Relaxed structures: MgZnSSe

Biaxial strain was applied to MgZnSSe in the (0001) plane. Positive strain is tensile. Indices refer to the conventional cell of the ordered crystal (P3m1). The atoms and the rest of the lattice relaxed, so that the only stress is the imposed one.

MgZnSSe (P3m1), relaxed in LDA (VASP):
{"group": "P3m1", "cell": {"a": 3.93, "c": 6.522}, "sites": [["Mg", "1b", "1/3", "2/3", 0.0135], ["S", "1b", "1/3", "2/3", 0.3861], ["Se", "1c", "2/3", "1/3", 0.8602], ["Zn", "1c", "2/3", "1/3", 0.4903]]}

MgZnSSe (P3m1), relaxed in WC (SIESTA):
{"group": "P3m1", "cell": {"a": 4.013, "c": 6.625}, "sites": [["Mg", "1b", "1/3", "2/3", 0.0124], ["S", "1b", "1/3", "2/3", 0.3854], ["Se", "1c", "2/3", "1/3", 0.8623], ["Zn", "1c", "2/3", "1/3", 0.4899]]}

MgZnSSe (P3m1), -0.5% biaxial strain in the (0001) plane, relaxed in PBEsol (Quantum ESPRESSO):
{"group": "P3m1", "cell": {"a": 3.948, "c": 6.596}, "sites": [["Mg", "1b", "1/3", "2/3", 0.0141], ["S", "1b", "1/3", "2/3", 0.3852], ["Se", "1c", "2/3", "1/3", 0.8598], ["Zn", "1c", "2/3", "1/3", 0.4909]]}

MgZnSSe (P3m1), -0.5% biaxial strain in the (0001) plane, relaxed in LDA (VASP):
{"group": "P3m1", "cell": {"a": 3.91, "c": 6.546}, "sites": [["Mg", "1b", "1/3", "2/3", 0.0144], ["S", "1b", "1/3", "2/3", 0.3855], ["Se", "1c", "2/3", "1/3", 0.8592], ["Zn", "1c", "2/3", "1/3", 0.4909]]}

MgZnSSe (P3m1), -0.5% biaxial strain in the (0001) plane, relaxed in WC (SIESTA):
{"group": "P3m1", "cell": {"a": 3.993, "c": 6.649}, "sites": [["Mg", "1b", "1/3", "2/3", 0.0132], ["S", "1b", "1/3", "2/3", 0.3848], ["Se", "1c", "2/3", "1/3", 0.8614], ["Zn", "1c", "2/3", "1/3", 0.4906]]}

MgZnSSe (P3m1), -1% biaxial strain in the (0001) plane, relaxed in PBEsol (Quantum ESPRESSO):
{"group": "P3m1", "cell": {"a": 3.928, "c": 6.62}, "sites": [["Mg", "1b", "1/3", "2/3", 0.015], ["S", "1b", "1/3", "2/3", 0.3846], ["Se", "1c", "2/3", "1/3", 0.8589], ["Zn", "1c", "2/3", "1/3", 0.4916]]}

MgZnSSe (P3m1), -1% biaxial strain in the (0001) plane, relaxed in LDA (VASP):
{"group": "P3m1", "cell": {"a": 3.891, "c": 6.569}, "sites": [["Mg", "1b", "1/3", "2/3", 0.0152], ["S", "1b", "1/3", "2/3", 0.3849], ["Se", "1c", "2/3", "1/3", 0.8583], ["Zn", "1c", "2/3", "1/3", 0.4916]]}

MgZnSSe (P3m1), -1% biaxial strain in the (0001) plane, relaxed in WC (SIESTA):
{"group": "P3m1", "cell": {"a": 3.973, "c": 6.674}, "sites": [["Mg", "1b", "1/3", "2/3", 0.0141], ["S", "1b", "1/3", "2/3", 0.3841], ["Se", "1c", "2/3", "1/3", 0.8604], ["Zn", "1c", "2/3", "1/3", 0.4914]]}

MgZnSSe (P3m1), -1.5% biaxial strain in the (0001) plane, relaxed in PBEsol (Quantum ESPRESSO):
{"group": "P3m1", "cell": {"a": 3.908, "c": 6.644}, "sites": [["Mg", "1b", "1/3", "2/3", 0.0158], ["S", "1b", "1/3", "2/3", 0.384], ["Se", "1c", "2/3", "1/3", 0.8579], ["Zn", "1c", "2/3", "1/3", 0.4922]]}

MgZnSSe (P3m1), -1.5% biaxial strain in the (0001) plane, relaxed in LDA (VASP):
{"group": "P3m1", "cell": {"a": 3.871, "c": 6.593}, "sites": [["Mg", "1b", "1/3", "2/3", 0.0161], ["S", "1b", "1/3", "2/3", 0.3843], ["Se", "1c", "2/3", "1/3", 0.8574], ["Zn", "1c", "2/3", "1/3", 0.4923]]}

MgZnSSe (P3m1), -1.5% biaxial strain in the (0001) plane, relaxed in WC (SIESTA):
{"group": "P3m1", "cell": {"a": 3.953, "c": 6.698}, "sites": [["Mg", "1b", "1/3", "2/3", 0.015], ["S", "1b", "1/3", "2/3", 0.3834], ["Se", "1c", "2/3", "1/3", 0.8595], ["Zn", "1c", "2/3", "1/3", 0.4921]]}

MgZnSSe (P3m1), -1.5% biaxial strain in the (0001) plane, other dimensions held, relaxed in PBEsol (Quantum ESPRESSO):
{"group": "P3m1", "cell": {"a": 3.908, "c": 6.572}, "sites": [["Mg", "1b", "1/3", "2/3", 0.0152], ["S", "1b", "1/3", "2/3", 0.3849], ["Se", "1c", "2/3", "1/3", 0.8589], ["Zn", "1c", "2/3", "1/3", 0.491]]}

MgZnSSe (P3m1), -1.5% biaxial strain in the (0001) plane, other dimensions held, relaxed in LDA (VASP):
{"group": "P3m1", "cell": {"a": 3.871, "c": 6.522}, "sites": [["Mg", "1b", "1/3", "2/3", 0.0155], ["S", "1b", "1/3", "2/3", 0.3852], ["Se", "1c", "2/3", "1/3", 0.8583], ["Zn", "1c", "2/3", "1/3", 0.491]]}

MgZnSSe (P3m1), -1.5% biaxial strain in the (0001) plane, other dimensions held, relaxed in WC (SIESTA):
{"group": "P3m1", "cell": {"a": 3.953, "c": 6.626}, "sites": [["Mg", "1b", "1/3", "2/3", 0.0144], ["S", "1b", "1/3", "2/3", 0.3844], ["Se", "1c", "2/3", "1/3", 0.8604], ["Zn", "1c", "2/3", "1/3", 0.4908]]}
